Relaxed structures: BaPtSi3

One point defect at a time was put into BaPtSi3: Ba vacancy; Pt vacancy; C interstitial. The perfect cell has 25 atoms. Its lattice was held, and the atoms relaxed.

A neutral Ba vacancy in BaPtSi3 (I4mm), 25-atom cell, relaxed in r2SCAN (VASP):
{"group": "I4", "cell": {"a": 9.885, "c": 10.085}, "sites": [["Ba", "8c", 0.0985, 0.2959, 0.7018], ["Pt", "2a", 0, 0, 0.8561], ["Pt", "8c", 0.1004, 0.2998, 0.3479], ["Si", "2a", 0, 0, 0.5938], ["Si", "4b", 0, 0.5, 0.4578], ["Si", "8c", 0.0851, 0.2887, 0.1022], ["Si", "8c", 0.0877, 0.8236, 0.4392], ["Si", "8c", 0.1047, 0.8047, 0.9659]]}
